Tetragonal Cu5InGe from first principles

This crystal was built from Au5InGe (P4/mmm) by replacing Au by Cu.

The geometry is from r2SCAN (our DFT code, 500 eV cutoff) under symmetry constraints. Single-point runs followed with the hybrid HSE06 (our DFT code). Values from PBEsol (our DFT code) follow a separate relaxation.

Computing times, on virtual CPUs of a shared AMD EPYC server
Method | k-points | One run
r2SCAN (our DFT code) | 8×8×5 | 40 s on 1 CPU
r2SCAN (GPAW) | 8×8×5 | not given
PBEsol (our DFT code) | 8×8×5 | 26 s on 1 CPU
mBEEF (VASP) | 8×8×5 | not given
HSE06 (our DFT code) | 7×7×4 | 61 s on 4 CPUs
One run is the wall time to compute the 7-atom cell from scratch, at fixed geometry with those k-points, plus any analysis of its bands, orbitals and charges, which differs between methods.

HSE06 tends to make a metal's bands too wide and its moments too large, so a GGA is often nearer to measurement. The density of states is a broadened average over interpolated bands, and can be 20% or more from the value at the Fermi level itself.

Tetragonal, P4/mmm (No. 123), with a = 3.971 Å, c = 6.324 Å
Ge 1b (0, 0, 1/2)
In 1c (1/2, 1/2, 0)
Cu 1a (0, 0, 0), 4i (0, 1/2, 0.283)

Formation energy (eV/atom): r2SCAN gives 0.076, PBEsol gives 0.068
Volume per atom (Å³): r2SCAN gives 14.25, PBEsol gives 14.02
Bulk modulus (GPa): PBEsol gives 126
Density of states at E_F (states/eV per atom): r2SCAN gives 0.33, HSE06 gives 0.24, PBEsol gives 0.33
Shear modulus (GPa): PBEsol gives 36
Debye temperature from elasticity (K): PBEsol gives 284
Highest phonon at Γ (cm⁻¹): PBEsol gives 259

It has no band gap in r2SCAN. It has none in HSE06 either. The machine-learned potential SevenNet-0 has no result, as it relaxes the parent to another structure.

In r2SCAN it is unstable against its elements.